Crystal record: Co3AgNi4 (P4/mmm)

Co3AgNi4 was built from Co3CuAl4 (P4/mmm) by replacing Al by Ni, then replacing Cu by Ag.

r2SCAN: meta-GGA DFT (VASP), gave the structure
PBEsol: plane-wave DFT (VASP), relaxed for itself
MACE-MPA-0: machine-learned potential, relaxed for itself

Computing times, on virtual CPUs of a shared AMD EPYC server
Method | k-points | One run
r2SCAN (VASP) | 15×15×3 | not given
r2SCAN (GPAW) | 15×15×3 | 16 min on 8 CPUs
PBEsol (VASP) | 15×15×3 | not given
MACE-MPA-0 | n/a | under 1 s on 1 CPU
PBEsol+DMFT (w2dynamics) | 16×16×4 | not given
One run is the wall time to compute the 8-atom cell from scratch, at fixed geometry with those k-points, plus any analysis of its bands, orbitals and charges, which differs between methods. DMFT's k-points and times are for primitive cells, which can have fewer atoms, and one run covers its bands and all the iterations of its loop.

r2SCAN tends to overstate a metal's moments. Bulk Co3AgNi4 was computed with parallel spins. At its relaxed geometry under PBEsol, one antiparallel start ends within 15 meV per magnetic atom, so the true order is left open.

The crystal is tetragonal (P4/mmm). Its primitive cell in JSON:
{"lattice_angstrom": [[2.5263, 0.0, 0.0], [0.0, 0.0, -2.5263], [0.0, 14.3954, 0.0]], "species": ["Ni", "Ni", "Ni", "Ni", "Co", "Co", "Co", "Ag"], "fractional": [[0.5, 0.5, 0.1209], [0.5, 0.5, 0.8791], [0.5, 0.5, 0.3544], [0.5, 0.5, 0.6456], [0.0, 0.0, 0.0], [0.0, 0.0, 0.2408], [0.0, 0.0, 0.7592], [0.0, 0.0, 0.5]]}

Property | Method and value
Formation energy (eV/atom) | r2SCAN gives 0.097, PBEsol gives 0.096, MACE-MPA-0 gives 0.091
Spin moment per atom (μB) | r2SCAN gives 1.05, PBEsol gives 0.93
Volume per atom (Å³) | r2SCAN gives 11.48, PBEsol gives 11.19, MACE-MPA-0 gives 11.82
Bulk modulus (GPa) | MACE-MPA-0 gives 185

It has no band gap in r2SCAN, and the states at the Fermi level are mainly Co d and Ni d. Dynamical mean-field theory (PBEsol+DMFT in w2dynamics; U = 7.3 eV and J = 0.88 eV on Co d; U = 8.5 eV and J = 0.93 eV on Ni d) describes the paramagnet at 600 K. Such results depend on U and J. The paramagnet is a metal whose quasiparticles are damped, so its mass enhancement is rough. It has a mass enhancement of 3.0 and unscreened d moments of up to 1.3 μB.

At 0 K, MACE-MPA-0 finds no imaginary vibration at the zone centre. In r2SCAN it is unstable against its elements.